Tetragonal Pd4Cu3Sn from first principles

Pd4Cu3Sn was modelled from Pd4Cu3Ge (I4/mmm) by replacing Ge by Sn.

The geometry is from r2SCAN (VASP, 500 eV cutoff) under symmetry constraints. Values from the machine-learned potential PET-MAD-S 1.6 follow a separate relaxation.

Computing times, on virtual CPUs of a shared Intel Xeon server
Method | k-points | One run
r2SCAN (VASP) | 10×10×10 | not given
r2SCAN (GPAW) | 10×10×10 | 12 min on 8 CPUs
PET-MAD-S 1.6 | n/a | under 1 s on 1 CPU
One run is the wall time to compute the 8-atom cell from scratch, at fixed geometry with those k-points, plus any analysis of its bands, orbitals and charges, which differs between methods.

A machine-learned potential finds that this structure, once disturbed, distorts and gains at least 12 meV per atom. The density of states is a broadened average over interpolated bands, and can be 20% or more from the value at the Fermi level itself.

Formation energy (eV/atom): r2SCAN gives −0.292, PET-MAD-S 1.6 gives −0.271
Volume per atom (Å³): r2SCAN gives 14.31, PET-MAD-S 1.6 gives 14.29
Density of states at E_F (states/eV per atom): r2SCAN gives 0.29

It has no band gap in r2SCAN.

At 0 K, PET-MAD-S 1.6 finds almost no stiffness against one strain.

The crystal is tetragonal, I4/mmm (No. 139), with a = 4.421 Å, c = 11.715 Å. Its sites are Cu 2a (0, 0, 0), 4e (0, 0, 0.2457); Sn 2b (0, 0, 1/2); Pd 8g (0, 1/2, 0.1289).